Relaxed structures from a DFT study of K on Al's site in Al2O3 (R-3c)

They can include metastable forms and reference structures, such as a clean host or a free molecule. Learned potentials proposed many of the starting structures, and made any amorphous part.

A periodic cell (Al31KO48, charge +2), relaxed in DD-RSH-CAM:
80
Lattice="-4.7595 -8.2436 0 -9.5189 0 0 -4.7595 -2.7479 -8.6638" pbc="T T T"
Al -14.272 -8.258 -8.461
Al -9.543 -8.12 -8.491
Al -7.228 -4.216 -8.486
Al -11.752 -4.137 -8.496
O -8.307 -9.217 -7.611
O -11.137 -8.388 -7.57
O -15.909 -8.317 -7.554
O -13.514 -6.818 -7.563
O -8.777 -6.714 -7.599
O -10.947 -5.527 -7.606
O -13.329 -4.67 -7.626
O -8.827 -4.245 -7.596
O -11.187 -2.632 -7.571
O -6.877 -2.607 -7.594
O -13.377 -9.626 -7.549
O -6.18 -5.465 -7.544
K -4.738 -2.754 -7.251
Al -11.837 -6.898 -6.722
Al -7.163 -6.854 -6.71
Al -9.533 -2.768 -6.715
Al -14.252 -5.689 -6.253
Al -9.523 -5.491 -6.257
Al -16.615 -9.636 -6.135
Al -11.908 -9.579 -6.131
O -14.974 -9.732 -5.38
O -12.641 -8.114 -5.384
O -7.858 -8.12 -5.383
O -15.212 -6.916 -5.389
O -10.442 -6.866 -5.419
O -12.63 -5.64 -5.404
O -7.878 -5.613 -5.408
O -10.248 -4.009 -5.414
O -8.073 -2.758 -5.378
O -10.317 -9.695 -5.306
O -5.508 -4.204 -5.287
O -12.744 -2.715 -5.313
Al -9.534 -8.229 -4.573
Al -11.904 -4.122 -4.585
Al -14.272 -8.254 -4.53
Al -7.249 -4.142 -4.502
Al -11.905 -6.861 -4.074
Al -7.15 -6.892 -4.073
Al -9.539 -2.737 -4.07
Al -4.715 -2.659 -4.15
O -8.802 -6.969 -3.251
O -11.173 -5.366 -3.261
O -3.853 -4.105 -3.293
O -6.401 -2.891 -3.271
O -10.997 -8.212 -3.199
O -6.202 -8.242 -3.216
O -13.556 -6.987 -3.222
O -6.409 -5.399 -3.241
O -8.612 -4.124 -3.238
O -11.144 -2.842 -3.187
O -8.792 -1.254 -3.217
O -4.037 -1.226 -3.241
Al -7.123 -1.408 -2.459
Al -9.528 -5.499 -2.441
Al -4.725 -5.473 -2.445
Al -2.401 -1.351 -2.431
Al -9.514 -8.24 -1.955
Al -11.899 -4.111 -1.967
Al -14.27 -8.237 -1.917
Al -7.119 -4.118 -1.938
O -7.877 -8.358 -1.126
O -10.221 -6.75 -1.084
O -12.812 -5.471 -1.146
O -8.062 -5.48 -1.088
O -10.251 -4.257 -1.086
O -5.479 -4.23 -1.103
O -7.845 -2.647 -1.143
O -3.11 -2.64 -1.096
O -5.669 -1.381 -1.107
O -12.658 -8.36 -0.981
O -5.46 -6.783 -0.988
O -10.422 -1.336 -0.977
Al -9.519 -2.797 -0.36
Al -11.842 -6.854 -0.322
Al -7.167 -6.832 -0.31
Al -4.752 -2.747 -0.254
